Crystal record: Sn2Zn2SSe3 (R3m)

This crystal was modelled from Cd2Zn2SSe3 (R3m; itself made from CdSe by substitution) by replacing Cd by Hg, then replacing Hg by Sn.

Method
The geometry is from r2SCAN (our DFT code, 500 eV cutoff) under symmetry constraints. Single-point runs followed with G0W0@r2SCAN (VASP).

Computing times, on virtual CPUs of a shared Intel Xeon server
Method | k-points | One run
r2SCAN (our DFT code) | 7×7×7 | 3.1 min on 1 CPU
TASK (VASP) | 7×7×7 | not given
r2SCAN+rVV10 (our DFT code) | 7×7×7 | 1.8 min on 1 CPU
HSE06 (VASP) | 4×4×4 | not given
HISS+SOC (our DFT code) | 4×4×4 | 3.6 min on 16 CPUs
G0W0@r2SCAN (VASP) | 3×3×3 | not given
evGW@r2SCAN (VASP) | 3×3×3 | not given
One run is the wall time to compute the 8-atom cell from scratch, at fixed geometry with those k-points, plus any analysis of its bands, orbitals and charges, which differs between methods. Semilocal runs correct the energies, forces and stresses of HISS+SOC (our DFT code) for a coarse k-mesh, and a single run's time leaves them out.

The cell's proportions changed by 24% as it relaxed. A machine-learned potential finds that this structure, once disturbed, distorts and gains at least 48 meV per atom. The G0W0@r2SCAN k-mesh misses a band edge, which was reached by a step of 0.33 eV along the r2SCAN bands. The formation energy's elemental references include the S8 molecule.

Structure
The crystal is trigonal (R3m). Its primitive cell in JSON:
{"lattice_angstrom": [[-3.9354, 0.0, 0.0], [1.9677, -3.4082, 0.0], [1.9677, 1.1361, 17.1109]], "species": ["S", "Zn", "Zn", "Se", "Se", "Se", "Sn", "Sn"], "fractional": [[0.6651, 0.3325, 0.9976], [0.0162, 0.0081, 0.0243], [0.4818, 0.7409, 0.2227], [0.1255, 0.5628, 0.6883], [0.5875, 0.7937, 0.3812], [0.1233, 0.0616, 0.1849], [0.5194, 0.2597, 0.7792], [0.9812, 0.4906, 0.4718]]}

Stability
At 0 K, r2SCAN finds a vibration that is very soft or unstable.

Properties
Band gap (eV): r2SCAN gives 0.43, G0W0@r2SCAN gives 0.92
Formation energy (eV/atom): r2SCAN gives −0.531
Volume per atom (Å³): r2SCAN gives 28.69
Harmonic-mean electron mass (m_e): r2SCAN gives 0.704

In r2SCAN the gap is indirect; the valence edge is mainly Se p and S p; the conduction edge is mainly Sn p and Se p. evGW@r2SCAN tends to overestimate gaps. The self-consistent evGW@r2SCAN in the program VASP gives a band gap of 1.05 eV. Local-orbital LDA in the program CP2K disagrees on the band gap, giving 0.00 eV. LDA+U in the program VASP disagrees on the band gap, giving 0.00 eV.